Relaxed structures: GeSi4

A uniaxial stress strained GeSi4 along [11-20]. Positive strain is tensile. Indices refer to the conventional cell of the ordered crystal (R3m). On the cubic axes of the simpler crystal in which Si and Ge aren't told apart, [11-20] is of the type <110>. The atoms and the rest of the lattice relaxed, so that the only stress is the imposed one.

GeSi4 (R3m), -0.75% uniaxial strain along [11-20], relaxed in PBEsol (VASP):
{"group": "Cm", "cell": {"a": 6.721, "b": 3.844, "c": 15.983, "beta": 98.18}, "sites": [["Ge", "2a", 0.1509, 0, 0.4515], ["Ge", "2a", 0.2498, 0.5, 0.2484], ["Si", "2a", 0.0009, 0.5, 0.5036], ["Si", "2a", 0.051, 0.5, 0.652], ["Si", "2a", 0.0997, 0, 0.3002], ["Si", "2a", 0.1985, 0.5, 0.0966], ["Si", "2a", 0.2993, 0, 0.8989], ["Si", "2a", 0.3496, 0, 0.0478], ["Si", "2a", 0.4, 0.5, 0.701], ["Si", "2a", 0.4503, 0.5, 0.8499]]}

GeSi4 (R3m), -1.5% uniaxial strain along [11-20], relaxed in PBEsol (VASP):
{"group": "Cm", "cell": {"a": 6.734, "b": 3.815, "c": 16.007, "beta": 98.31}, "sites": [["Ge", "2a", 0.1513, 0, 0.4514], ["Ge", "2a", 0.2502, 0.5, 0.2483], ["Si", "2a", 0.0006, 0.5, 0.5037], ["Si", "2a", 0.0512, 0.5, 0.6519], ["Si", "2a", 0.0995, 0, 0.3003], ["Si", "2a", 0.1982, 0.5, 0.0967], ["Si", "2a", 0.2989, 0, 0.899], ["Si", "2a", 0.3499, 0, 0.0477], ["Si", "2a", 0.3996, 0.5, 0.7011], ["Si", "2a", 0.4506, 0.5, 0.8498]]}

GeSi4 (R3m), -2.25% uniaxial strain along [11-20], relaxed in PBEsol (VASP):
{"group": "Cm", "cell": {"a": 6.747, "b": 3.786, "c": 16.031, "beta": 98.43}, "sites": [["Ge", "2a", 0.2493, 0, 0.7518], ["Ge", "2a", 0.3484, 0.5, 0.5487], ["Si", "2a", 0.0491, 0, 0.1503], ["Si", "2a", 0.1008, 0, 0.2987], ["Si", "2a", 0.1498, 0.5, 0.9524], ["Si", "2a", 0.2014, 0.5, 0.1008], ["Si", "2a", 0.3021, 0, 0.9031], ["Si", "2a", 0.4008, 0.5, 0.6996], ["Si", "2a", 0.4485, 0, 0.3482], ["Si", "2a", 0.4998, 0, 0.4962]]}

GeSi4 (R3m), -2.25% uniaxial strain along [11-20], other dimensions held, relaxed in PBEsol (VASP):
{"group": "Cm", "cell": {"a": 6.709, "b": 3.786, "c": 15.963, "beta": 98.05}, "sites": [["Ge", "2a", 0.2494, 0, 0.7518], ["Ge", "2a", 0.3483, 0.5, 0.5488], ["Si", "2a", 0.0492, 0, 0.1503], ["Si", "2a", 0.1007, 0, 0.2988], ["Si", "2a", 0.1499, 0.5, 0.9524], ["Si", "2a", 0.2014, 0.5, 0.1008], ["Si", "2a", 0.3022, 0, 0.9031], ["Si", "2a", 0.4008, 0.5, 0.6996], ["Si", "2a", 0.4485, 0, 0.3482], ["Si", "2a", 0.4997, 0, 0.4962]]}
